Relaxed structures from a DFT study of interstitial Ta in PbTiO3 (P4mm)

They can include metastable forms and reference structures, such as a clean host or a free molecule. Learned potentials proposed many of the starting structures, and made any amorphous part.

A periodic cell (O36Pb12TaTi12, charge +3), relaxed in r2SCAN:
61
Lattice="7.6846 -3.8423 4.4826 3.8423 7.6846 -4.4826 -3.8423 7.6846 4.4826" pbc="T T T"
O 3.811 5.673 -2.844
Ti 5.755 5.722 -2.479
Pb 3.808 4.053 -0.684
O 1.976 5.734 -0.667
O 5.668 5.815 -0.705
O 1.888 9.553 -0.654
O 1.798 2.009 -0.45
Pb 7.69 3.921 -0.059
Pb 3.754 7.686 0.037
Pb 7.621 7.764 0.021
Pb -0.088 7.66 0.11
Pb -0.01 11.378 0.073
Pb 3.82 11.421 0.116
O 3.766 1.936 1.398
O 5.707 3.912 1.386
O 1.858 -0.068 1.521
O -0.077 2.003 1.557
O 9.619 3.843 1.6
O 7.671 5.74 1.591
O 5.703 -0.041 1.703
Ti 5.786 1.872 1.72
O 7.678 1.91 1.681
O -0.037 5.701 1.726
O 1.925 7.625 1.719
O 5.721 7.669 1.677
O 3.815 9.55 1.716
O 2.045 3.827 1.81
O -0.027 9.512 1.828
O 1.869 11.43 1.781
Ta 1.821 1.834 1.898
O 3.85 5.62 1.865
Ti 9.545 1.942 2.029
Ti 5.814 5.794 2.083
Ti 9.533 5.756 2.055
Ti -1.92 5.672 2.249
Ti 1.904 5.736 2.209
Ti 1.928 9.501 2.22
Ti 5.691 9.513 2.243
Ti 4.065 3.625 2.385
O 5.318 2.347 3.473
O 1.876 1.776 3.743
O 5.705 -1.869 3.938
O 5.85 5.666 3.865
O -1.897 5.601 4.01
O 1.819 5.787 3.982
O 1.978 9.485 4.002
O 5.711 9.495 4.011
Pb 7.537 0.039 4.447
Pb 0.048 7.499 4.403
Pb 7.546 11.392 4.461
Pb 3.916 7.523 4.551
Pb 3.743 3.834 5.035
O 5.69 0.026 6.101
O -0.029 5.713 6.154
O 5.767 7.607 6.232
O 3.79 1.905 6.272
O 1.862 3.791 6.339
O 5.695 3.791 6.302
O 3.814 5.739 6.286
Ti 5.74 5.737 6.746
Ti 1.84 5.787 6.657

A periodic cell (O36Pb12TaTi12, charge +3, atomic moments summing to 1.7 μB), relaxed in r2SCAN:
61
Lattice="7.6846 -3.8423 4.4826 3.8423 7.6846 -4.4826 -3.8423 7.6846 4.4826" pbc="T T T"
O 3.814 5.681 -2.865
Ti 5.753 5.714 -2.466
O 1.974 5.71 -0.662
O 5.673 5.814 -0.696
O 1.896 9.566 -0.664
Pb 3.837 4.009 -0.588
O 1.822 2.025 -0.439
Pb 7.689 3.898 -0.051
Pb 3.743 7.687 0.035
Pb -0.007 11.387 0.091
Pb 3.826 11.429 0.118
O 5.754 3.909 1.4
O 1.846 -0.07 1.533
O 3.765 1.901 1.463
O -0.075 1.986 1.552
O 9.612 3.833 1.609
O 7.677 5.758 1.589
O 5.716 -0.052 1.694
O 7.689 1.882 1.674
O -0.049 5.707 1.693
O 1.9 7.642 1.696
O 5.721 7.677 1.655
O 3.805 9.537 1.724
Ti 5.816 1.842 1.769
O 2.006 3.835 1.822
O 3.827 5.666 1.817
O -0.028 9.52 1.802
O 1.886 11.433 1.772
Ta 1.817 1.828 1.915
Ti 9.566 1.925 2.039
Ti 5.824 5.813 2.052
Ti 9.537 5.759 2.052
Ti 1.85 5.774 2.166
Ti 1.919 9.512 2.221
Ti 5.687 9.52 2.244
Ti 4.016 3.709 2.309
Ti -1.929 5.669 2.258
Ti -1.945 9.586 2.276
O 5.387 2.315 3.478
O 1.871 1.783 3.754
O 5.814 5.65 3.827
O 5.7 -1.869 3.946
O 1.814 5.794 3.936
O -1.888 5.596 4.015
O 1.951 9.495 4.004
O 5.713 9.489 4.008
Pb 7.549 0.037 4.439
Pb 0.044 7.519 4.426
Pb 3.79 0.084 4.495
Pb 3.922 7.504 4.539
Pb 7.541 11.382 4.464
Pb 7.559 3.836 4.56
Pb 3.771 3.813 5.019
O 5.708 0.023 6.101
O -0.03 5.725 6.156
O 5.758 7.602 6.197
O 3.796 1.883 6.304
O 5.715 3.794 6.321
O 3.815 5.753 6.312
O 1.843 3.788 6.371
Ti 1.847 5.767 6.672

A periodic cell (O36Pb12TaTi12, charge +1), relaxed in r2SCAN:
61
Lattice="7.6846 -3.8423 4.4826 3.8423 7.6846 -4.4826 -3.8423 7.6846 4.4826" pbc="T T T"
O 3.8 5.75 -2.944
Ti 5.745 5.715 -2.479
Pb 3.81 3.884 -0.805
O 1.931 5.706 -0.683
O 5.684 5.721 -0.699
O 1.933 9.521 -0.637
O 1.966 1.97 -0.449
Pb 7.621 3.834 0.034
Pb -0.056 7.687 0.079
Pb 3.787 7.653 0.062
Pb 7.647 7.667 0.094
Pb 3.813 11.465 0.076
O 1.874 -0.071 1.56
O -0.084 1.86 1.571
O 7.655 1.877 1.627
O 9.547 3.817 1.581
O -0.022 9.548 1.63
O 1.917 11.47 1.607
O 5.741 -0.05 1.675
O -0.042 5.744 1.668
O 7.655 5.762 1.655
O 1.869 7.662 1.672
O 5.736 7.679 1.688
O 3.815 9.547 1.679
O 3.825 1.866 1.817
O 1.866 3.838 1.82
O 5.782 3.828 1.815
Ti 3.845 3.845 1.93
O 3.813 5.782 1.852
Ta 1.805 1.817 1.989
Ti 9.552 1.92 2.018
Ti 5.798 1.835 2.138
Ti 9.545 5.726 2.076
Ti 1.911 9.548 2.104
Ti 1.828 5.799 2.182
Ti 5.791 5.803 2.192
Ti 5.703 9.557 2.175
O 1.767 1.772 3.816
O 5.66 -1.903 3.922
O 5.815 1.82 3.919
O -1.877 5.695 3.934
O 1.851 9.612 3.878
O 5.697 9.575 3.946
O 1.812 5.797 3.957
O 5.79 5.765 3.959
Pb 7.548 11.409 4.433
Pb 7.539 0.074 4.473
Pb 0.063 7.562 4.47
Pb 7.648 7.602 4.51
Pb 3.847 7.612 4.571
Pb 3.833 3.831 4.865
O -0.03 5.738 6.136
O 5.697 7.641 6.09
O 5.744 -0.023 6.153
O 3.812 1.884 6.24
O 1.863 3.804 6.234
O 5.752 3.834 6.275
O 3.828 5.736 6.288
Ti 1.857 5.753 6.64
Ti 5.758 1.86 6.652
Ti 5.753 5.754 6.702

A periodic cell (O36Pb12TaTi12, charge -1), relaxed in r2SCAN:
61
Lattice="7.6846 -3.8423 4.4826 3.8423 7.6846 -4.4826 -3.8423 7.6846 4.4826" pbc="T T T"
O 3.813 5.682 -2.492
Ta 3.836 7.68 -2.531
Ti 5.804 5.768 -2.152
Ti 1.882 9.6 -2.134
O 1.853 1.933 -0.669
O 1.766 5.633 -0.481
O 5.88 5.687 -0.374
O 1.778 9.708 -0.358
Pb 0.027 3.828 0.12
Pb 7.699 3.85 0.077
Pb 7.738 7.631 0.117
Pb 0.014 7.675 0.125
Pb 0.011 11.541 0.088
Pb 3.789 11.562 0.115
Pb 3.86 3.833 0.167
Pb 3.833 7.66 0.351
O 5.748 0.018 1.576
O 7.65 1.87 1.624
O 2.039 0.03 1.689
O 3.883 1.943 1.704
O 9.459 3.813 1.748
O 0.009 5.723 1.718
O 7.7 5.759 1.734
O 5.804 7.693 1.742
O -0.019 9.637 1.717
O 3.843 9.626 1.728
O 1.92 11.563 1.738
O 1.95 3.844 1.765
O 5.789 3.828 1.758
O 3.852 5.747 1.798
O 1.869 7.684 1.777
O 0.029 1.988 1.993
Ti 5.783 9.623 2.036
Ti 5.786 1.903 2.138
Ti 1.887 9.663 2.134
Ti 9.511 1.856 2.229
Ti 1.903 5.746 2.193
Ti 5.824 5.742 2.16
Ti 2.004 1.953 2.293
O 5.82 -1.961 3.753
O -1.996 5.803 3.828
O 5.858 9.702 3.818
O 5.862 1.816 3.911
O 5.866 5.789 3.934
O 1.888 9.672 3.905
O 1.867 5.78 3.96
O 2.007 1.918 4.061
Pb 3.874 3.852 4.491
Pb -0.038 7.72 4.528
Pb 3.828 7.715 4.501
O 3.883 1.899 6.037
O 1.895 3.86 6.012
O 3.834 5.794 5.99
O 5.797 3.834 6.063
O -0.008 5.785 6.14
O 5.715 7.683 6.113
O 5.759 -0.031 6.206
Ti 5.784 1.871 6.543
Ti 1.889 5.803 6.459
Ti 5.764 5.805 6.516
Pb 3.82 3.876 8.102

A periodic cell (O36Pb12TaTi12, charge +5), relaxed in r2SCAN:
61
Lattice="7.6846 -3.8423 4.4826 3.8423 7.6846 -4.4826 -3.8423 7.6846 4.4826" pbc="T T T"
O 3.822 5.682 -2.831
Ti 5.763 5.716 -2.435
Pb 3.81 4.021 -0.662
O 1.978 5.736 -0.657
O 5.68 5.826 -0.671
O 1.888 9.557 -0.664
O 1.787 2.03 -0.432
Pb 7.715 3.917 -0.077
Pb 3.723 7.709 0.012
Pb 0.016 11.394 0.095
Pb 3.815 11.417 0.101
O 3.764 2.03 1.407
O 5.623 3.902 1.362
O 1.885 -0.062 1.535
O -0.081 2.037 1.565
O 9.629 3.841 1.607
O 7.662 5.708 1.579
O 5.691 -0.042 1.724
Ti 5.873 1.781 1.668
O 7.684 1.911 1.692
O -0.037 5.677 1.714
O 1.937 7.628 1.728
O 5.712 7.674 1.669
O 3.806 9.551 1.738
O 1.865 11.429 1.821
Ta 1.784 1.82 1.895
O 2.111 3.828 1.893
O 3.85 5.573 1.945
O -0.02 9.503 1.854
Ti 9.584 1.948 2.05
Ti 5.844 5.849 2.05
Ti 9.527 5.76 2.053
Ti 1.841 5.774 2.202
Ti 5.683 9.526 2.244
Ti 1.933 9.51 2.258
Ti -1.94 9.586 2.283
Ti 4.069 3.651 2.367
O 5.3 2.393 3.359
O 1.878 1.772 3.733
O 5.852 5.668 3.817
O 5.702 -1.893 3.936
O -1.894 5.594 4.006
O 1.795 5.801 3.964
O 1.97 9.482 4.048
O 5.72 9.501 4.005
Pb 7.521 0.033 4.41
Pb 0.007 7.483 4.395
Pb 7.549 11.365 4.438
Pb 3.771 0.095 4.463
Pb 3.979 7.453 4.494
Pb 7.584 3.846 4.581
Pb 3.753 3.829 5.041
O 5.669 0.018 6.093
O -0.028 5.71 6.165
O 5.763 7.605 6.227
O 3.783 1.903 6.264
O 1.865 3.792 6.34
O 5.697 3.787 6.302
O 3.809 5.743 6.277
Ti 5.749 1.816 6.731
Ti 1.836 5.753 6.664

A periodic cell (O36Pb12TaTi12, atomic moments summing to 2.5 μB), relaxed in r2SCAN:
61
Lattice="7.6846 -3.8423 4.4826 3.8423 7.6846 -4.4826 -3.8423 7.6846 4.4826" pbc="T T T"
O 3.847 5.697 -2.705
Ta 3.861 7.684 -2.55
Ti 5.847 5.679 -2.21
O 1.881 1.918 -0.7
O 1.853 5.644 -0.479
O 5.849 5.66 -0.435
O 1.85 9.681 -0.429
Pb 0.013 11.572 0.046
Pb 0.023 3.808 0.07
Pb 7.691 3.835 0.095
Pb 0.028 7.673 0.09
Pb 7.703 7.655 0.092
Pb 3.825 11.534 0.086
Pb 3.846 3.826 0.154
Pb 3.834 7.652 0.373
O 5.755 0.02 1.591
O 1.987 -0.005 1.723
O 3.863 1.923 1.711
O 7.666 1.89 1.656
O -0.003 1.983 1.746
O 5.784 3.822 1.743
O 0.008 5.736 1.681
O 7.687 5.744 1.709
O 5.806 7.677 1.743
O 0.004 9.617 1.676
O 3.844 9.621 1.748
O 1.932 11.521 1.7
O 1.921 3.849 1.754
O 9.563 3.832 1.792
O 3.85 5.726 1.813
O 1.876 7.678 1.772
Ti 5.775 9.617 2.045
Ti 5.774 1.905 2.144
Ti 1.892 9.636 2.142
Ti 9.52 1.819 2.236
Ti 1.893 5.744 2.182
Ti 5.801 5.733 2.174
Ti 1.986 1.983 2.307
Ti 9.535 5.836 2.284
O 5.823 -1.958 3.762
O -1.976 5.811 3.805
O 5.865 9.69 3.819
O 5.816 1.848 3.909
O 1.86 5.784 3.948
O 5.847 5.772 3.938
O 1.888 9.663 3.91
O 1.953 1.931 4.077
Pb 3.864 3.849 4.477
Pb -0.026 7.719 4.529
Pb 3.824 7.71 4.505
O 3.872 1.908 6.037
O 5.798 3.839 6.046
O 1.901 3.862 6.033
O 3.843 5.796 6.003
O 0.003 5.772 6.128
O 5.752 7.678 6.099
O 5.748 -0.002 6.157
Ti 5.793 1.897 6.521
Ti 1.904 5.801 6.473
Ti 5.794 5.794 6.49
Pb 3.84 3.876 8.082

A periodic cell (O36Pb12TaTi12, charge +2, atomic moments summing to 0.9 μB), relaxed in r2SCAN:
61
Lattice="7.6846 -3.8423 4.4826 3.8423 7.6846 -4.4826 -3.8423 7.6846 4.4826" pbc="T T T"
O 3.808 5.677 -2.877
Ti 5.75 5.724 -2.481
O 1.976 5.701 -0.667
O 5.66 5.796 -0.702
O 1.903 9.569 -0.657
Pb 3.843 4.009 -0.615
O 1.846 2.023 -0.439
Pb 7.689 3.885 -0.039
Pb 3.756 7.683 0.045
Pb 7.639 7.745 0.043
Pb -0.015 11.387 0.078
Pb 3.822 11.432 0.127
O 5.774 3.892 1.436
O 1.839 -0.07 1.536
O 3.78 1.863 1.498
O -0.074 1.962 1.548
O 9.601 3.83 1.607
O 7.677 5.762 1.6
O 5.73 -0.056 1.68
O 7.687 1.881 1.654
O -0.054 5.724 1.685
O 1.893 7.651 1.69
O 5.727 7.675 1.66
O 3.809 9.542 1.718
O 1.886 11.439 1.741
Ti 5.789 1.869 1.818
O 1.958 3.839 1.796
O 3.823 5.694 1.783
O -0.033 9.533 1.782
Ta 1.835 1.837 1.927
Ti 9.557 1.918 2.029
Ti 5.808 5.788 2.061
Ti 9.544 5.756 2.054
Ti 1.865 5.769 2.161
Ti 1.916 9.516 2.201
Ti 5.692 9.518 2.237
Ti 3.977 3.732 2.284
Ti -1.924 5.679 2.252
Ti -1.945 9.586 2.269
O 5.433 2.268 3.55
O 1.866 1.788 3.768
O 5.795 5.634 3.839
O 5.697 -1.867 3.947
O 1.824 5.791 3.936
O -1.888 5.606 4.013
O 1.936 9.509 3.984
O 5.709 9.495 4.004
Pb 0.067 7.526 4.432
Pb 7.555 0.041 4.459
Pb 7.546 11.399 4.477
Pb 7.562 3.832 4.562
Pb 3.892 7.538 4.565
Pb 3.778 3.812 5.011
O 5.716 0.022 6.108
O -0.028 5.73 6.155
O 5.754 7.604 6.19
O 3.803 1.883 6.295
O 5.715 3.8 6.315
O 3.82 5.744 6.314
O 1.846 3.788 6.356
Ti 1.851 5.771 6.668

A periodic cell (O36Pb12TaTi12, charge +4, atomic moments summing to 0.9 μB), relaxed in r2SCAN:
61
Lattice="7.6846 -3.8423 4.4826 3.8423 7.6846 -4.4826 -3.8423 7.6846 4.4826" pbc="T T T"
O 3.814 5.68 -2.84
Ti 5.758 5.715 -2.463
O 1.97 5.734 -0.664
O 5.679 5.821 -0.697
O 1.886 9.558 -0.664
Pb 3.812 4.041 -0.646
O 1.793 2.016 -0.445
Pb 7.693 3.917 -0.067
Pb 3.739 7.693 0.024
Pb 0 11.388 0.089
Pb 3.82 11.42 0.106
O 3.757 1.966 1.412
O 5.679 3.915 1.377
O 1.867 -0.066 1.525
O -0.082 2.018 1.558
O 9.622 3.844 1.604
O 7.665 5.731 1.585
O 5.698 -0.038 1.71
Ti 5.821 1.838 1.713
O 7.68 1.911 1.684
O -0.031 5.689 1.723
O 1.931 7.622 1.72
O 5.715 7.674 1.671
O 3.811 9.55 1.723
O 2.076 3.821 1.846
O -0.024 9.506 1.835
O 1.868 11.429 1.794
Ta 1.797 1.826 1.899
O 3.853 5.594 1.878
Ti 9.56 1.945 2.039
Ti 5.826 5.826 2.062
Ti 9.527 5.759 2.052
Ti 1.881 5.751 2.2
Ti 1.929 9.505 2.233
Ti 5.685 9.522 2.243
Ti -1.925 5.666 2.251
Ti -1.942 9.585 2.272
Ti 4.08 3.619 2.4
O 5.344 2.344 3.448
O 1.87 1.77 3.741
O 5.84 5.665 3.836
O 5.699 -1.875 3.936
O -1.896 5.597 4.008
O 1.818 5.792 3.963
O 1.971 9.486 4.015
O 5.713 9.499 4.006
Pb 7.535 0.042 4.428
Pb 0.033 7.503 4.401
Pb 7.545 11.381 4.448
Pb 3.779 0.093 4.481
Pb 3.939 7.496 4.525
Pb 7.582 3.829 4.583
Pb 3.749 3.83 5.039
O 5.683 0.023 6.098
O -0.028 5.713 6.154
O 5.762 7.606 6.226
O 3.786 1.903 6.277
O 1.864 3.794 6.343
O 5.696 3.788 6.308
O 3.81 5.741 6.284
Ti 1.838 5.776 6.662

A periodic cell (O36Pb12TaTi12, charge +4, atomic moments summing to 0.9 μB), relaxed in r2SCAN:
61
Lattice="7.6846 -3.8423 4.4826 3.8423 7.6846 -4.4826 -3.8423 7.6846 4.4826" pbc="T T T"
Pb 3.868 7.714 -3.877
O 3.759 5.771 -2.584
Ti 5.687 5.711 -2.214
O 5.727 5.755 -0.461
O 1.71 9.689 -0.466
O 1.875 2.064 -0.419
O 1.746 5.765 -0.423
Pb 7.835 3.846 -0.045
Pb 3.544 11.482 -0.034
Pb 3.787 3.873 0.114
Pb 3.704 7.596 0.116
Pb -0.054 7.709 0.129
Pb -0.096 11.563 0.123
Pb -0.011 3.853 0.189
O 7.713 1.989 1.57
O 7.714 5.73 1.569
O 5.814 7.7 1.634
O 5.835 0.047 1.678
O 5.685 3.867 1.669
O 1.854 7.707 1.722
O 3.76 9.622 1.719
Ti 5.637 9.578 1.731
O 3.805 1.933 1.766
O 9.596 3.855 1.826
O -0.061 5.801 1.819
O 3.782 5.799 1.76
O -0.122 9.57 1.815
O 1.809 11.516 1.767
O 1.918 -0.007 1.863
O -0.044 1.929 1.901
O 1.877 3.884 1.925
Ti 5.819 1.986 2.032
Ti 5.822 5.786 1.991
Ti 1.85 5.84 2.231
Ti 1.816 9.61 2.209
Ti 9.504 1.914 2.296
Ti 1.908 1.961 2.283
Ti 9.502 5.788 2.255
O 6.04 10.09 3.448
O 5.989 -2.336 3.515
O 5.832 2.014 3.799
O 5.805 5.738 3.768
Pb 4.02 3.929 3.857
O 1.948 1.832 4.044
O -2.031 5.567 4.007
O 1.925 5.957 4.032
O 1.846 9.559 3.973
Pb 3.907 7.77 4.443
Pb 3.886 0.053 4.49
Pb -0.231 7.891 4.494
O 1.989 3.862 5.725
O 3.919 2.037 5.991
O 3.885 5.608 6.031
O 5.71 -0.026 6.206
O -0.086 5.716 6.207
Ta 1.812 5.839 6.22
O 5.643 7.722 6.258
O 5.569 3.841 6.637
Ti 5.744 1.875 6.723
Ti 5.713 5.836 6.761
Ti 3.541 3.74 6.948

A periodic cell (O69Pb23TaTi23, charge +3, atomic moments summing to 1.7 μB), relaxed in r2SCAN:
116
Lattice="-11.5269 3.8423 0 0 -11.5269 4.4826 -3.8423 7.6846 8.9651" pbc="T T T"
O -5.785 0.007 1.615
O -7.712 1.912 1.632
O -9.624 3.791 1.592
O -3.836 -1.911 1.671
O -9.613 -0.024 1.67
O -1.909 0.006 1.656
O -11.529 1.903 1.651
O -3.857 1.913 1.661
Ti -5.741 -1.885 2.037
Ti -9.637 -1.926 2.081
Ti -1.9 -1.922 2.102
Ti -9.614 1.872 2.097
Ti -5.8 1.93 2.087
Ti -1.967 1.941 2.102
O -9.558 -1.974 3.848
O -5.829 -1.874 3.808
O -5.812 1.908 3.85
O -9.575 5.66 3.803
O -1.879 -5.799 3.888
Pb -7.631 -3.704 3.874
O -1.879 -1.922 3.867
O -9.585 1.922 3.859
O -1.956 1.953 3.867
O -5.727 -5.781 3.961
O -9.691 -5.733 3.98
Pb -7.677 -7.806 4.435
Pb -3.786 -7.721 4.523
Pb -3.72 -3.775 4.468
Pb -11.604 -3.725 4.496
Pb -7.686 0.077 4.532
Pb -3.804 0.058 4.519
Pb -11.498 0.038 4.58
Pb -11.535 3.825 4.6
Pb -3.818 3.813 4.578
Pb -7.705 3.865 4.578
O -7.727 -5.738 5.932
O -5.731 -3.745 5.887
O -5.779 -7.696 6.127
O -1.926 -7.672 6.145
O -11.562 -5.73 6.128
O -3.793 -5.735 6.14
O -1.882 -3.838 6.141
O -3.787 -1.902 6.073
O -5.762 0.038 6.121
O -7.69 1.944 6.149
O -3.852 1.946 6.131
O -13.469 7.679 6.133
O -11.496 -1.941 6.162
O -9.575 0.011 6.174
O -11.507 1.929 6.169
O -9.609 3.846 6.2
O -13.446 3.854 6.157
O -5.782 3.87 6.151
O -11.537 5.76 6.208
Ti -5.68 -5.793 6.29
O -9.487 -3.821 6.326
O -7.665 -1.975 6.289
O -7.714 5.761 6.274
O -9.668 7.675 6.333
Ta -9.669 -5.83 6.455
Ti -5.662 -1.834 6.524
Ti -1.897 -5.751 6.623
Ti -1.906 -1.924 6.609
Ti -5.781 1.938 6.609
Ti -13.464 5.741 6.635
Ti -9.627 -1.85 6.691
Ti -9.595 1.924 6.651
Ti -9.664 5.713 6.737
Ti -5.768 5.728 6.697
Ti -7.476 -3.924 6.776
O -6.103 -5.347 7.981
O -5.688 -1.997 8.288
O -13.415 -1.924 8.385
O -13.491 1.908 8.366
O -9.592 1.9 8.411
O -5.786 1.92 8.367
O -13.481 5.733 8.397
O -13.494 9.575 8.361
O -9.688 -1.817 8.452
O -9.657 5.691 8.494
O -5.726 5.724 8.453
Pb -3.926 -3.832 9.023
Pb -3.863 3.799 9.039
Pb -3.939 7.586 8.966
Pb -11.557 7.655 9.018
Pb -11.566 -3.833 9.104
Pb -11.568 0.006 9.091
Pb -7.703 -0.015 9.081
Pb -3.846 -0.04 9.053
Pb -11.561 3.778 9.069
Pb -7.696 3.8 9.08
Pb -7.692 7.692 9.07
Pb -7.762 -3.818 9.488
O -3.895 -5.759 10.639
O -3.858 1.902 10.639
O -11.547 5.712 10.63
O -5.793 -3.848 10.739
O -11.564 -1.907 10.687
O -3.866 -1.949 10.664
O -13.482 0 10.702
O -9.64 0.007 10.701
O -5.756 -0.017 10.654
O -7.692 1.888 10.668
O -13.475 3.802 10.672
O -9.615 3.814 10.709
O -5.781 3.822 10.663
O -7.707 -1.881 10.778
O -11.55 1.931 10.773
Ti -13.497 -1.924 11.085
Ti -9.589 1.898 11.146
Ti -5.763 1.917 11.088
Ti -9.669 -1.888 11.155
Ti -5.745 -1.889 11.158
Ti -13.498 1.885 11.169
O -9.677 -1.868 12.913
O -5.734 -1.861 12.916

A periodic cell (O69Pb23TaTi23, charge +1), relaxed in r2SCAN:
116
Lattice="-11.5269 3.8423 0 0 -11.5269 4.4826 -3.8423 7.6846 8.9651" pbc="T T T"
O -3.839 -1.919 1.603
O -9.618 -0.015 1.63
O -5.76 0.005 1.604
O -1.93 -0.014 1.618
O -11.544 1.903 1.636
O -7.693 1.907 1.62
O -3.853 1.911 1.644
O -9.624 3.796 1.599
Ti -9.626 -1.912 2.048
Ti -5.741 -1.9 1.996
Ti -1.926 -1.931 2.088
Ti -9.609 1.877 2.073
Ti -5.784 1.918 2.095
Ti -1.959 1.92 2.079
Pb -7.644 -3.786 3.654
O -5.797 -5.72 3.814
O -9.55 -1.952 3.814
O -5.804 -1.962 3.767
O -9.579 1.895 3.835
O -1.916 1.913 3.839
O -9.697 5.678 3.845
O -1.915 -5.768 3.863
O -1.945 -1.945 3.852
O -5.811 1.903 3.86
O -9.553 -5.716 3.961
Pb -7.604 -7.791 4.476
Pb -3.847 -7.677 4.546
Pb -11.64 -3.737 4.482
Pb -3.816 -3.827 4.559
Pb -11.533 0.032 4.554
Pb -7.678 0.038 4.56
Pb -3.839 0.007 4.552
Pb -11.561 3.819 4.586
Pb -7.679 3.804 4.597
Pb -3.835 3.824 4.571
O -5.763 -7.709 6.12
O -1.911 -7.687 6.119
O -11.567 -5.782 6.068
O -3.819 -5.79 6.123
O -1.938 -3.841 6.13
O -11.551 -1.903 6.109
O -3.822 -1.891 6.107
O -9.625 0.028 6.123
O -5.737 0.022 6.134
O -11.539 1.917 6.145
O -3.834 1.925 6.148
O -13.448 3.846 6.144
O -7.688 1.921 6.152
O -9.627 3.829 6.17
O -5.756 3.818 6.161
O -11.537 5.748 6.169
O -7.699 5.723 6.209
O -13.432 7.677 6.16
O -7.661 -5.786 6.28
O -9.627 -3.815 6.277
O -5.678 -3.833 6.337
O -7.673 -1.84 6.343
Ti -7.632 -3.792 6.386
Ta -9.671 -5.828 6.506
Ti -1.926 -5.758 6.602
Ti -1.94 -1.931 6.596
Ti -9.615 1.909 6.617
Ti -5.758 1.897 6.617
Ti -13.465 5.746 6.617
Ti -9.64 5.728 6.642
Ti -5.752 5.715 6.605
Ti -5.696 -5.814 6.67
Ti -5.702 -1.864 6.7
Ti -9.66 -1.849 6.665
O -5.697 -5.835 8.435
O -13.458 -1.924 8.368
O -9.686 -1.855 8.429
O -13.494 1.897 8.355
O -9.614 1.879 8.379
O -5.762 1.889 8.38
O -13.474 5.743 8.38
O -9.628 5.742 8.4
O -5.728 5.743 8.37
O -13.452 9.594 8.378
O -5.68 -1.866 8.472
Pb -11.562 0.001 9.04
Pb -7.672 -0.021 9.047
Pb -3.836 -0.025 9.045
Pb -11.561 3.803 8.98
Pb -7.687 3.83 8.996
Pb -3.868 3.817 9.02
Pb -3.942 7.584 8.952
Pb -11.535 7.657 8.983
Pb -7.686 7.7 9.02
Pb -3.846 -3.852 9.077
Pb -11.57 -3.842 9.079
Pb -7.682 -3.852 9.303
O -9.583 3.828 10.523
O -11.537 5.784 10.516
O -9.62 -0.003 10.634
O -11.552 1.892 10.6
O -7.682 1.896 10.608
O -3.852 1.926 10.632
O -13.482 3.812 10.595
O -5.788 3.832 10.61
O -3.839 -5.788 10.658
O -9.641 -3.853 10.688
O -5.747 -3.855 10.7
O -11.55 -1.9 10.651
O -7.691 -1.91 10.68
O -3.832 -1.931 10.71
O -13.473 0.001 10.688
O -5.745 0.001 10.667
Ti -9.588 1.903 11.012
Ti -13.461 -1.933 11.101
Ti -9.638 -1.906 11.076
Ti -5.747 -1.897 11.107
Ti -13.468 1.896 11.135
Ti -5.771 1.93 11.058
O -9.656 -1.869 12.842
O -5.765 -1.887 12.869
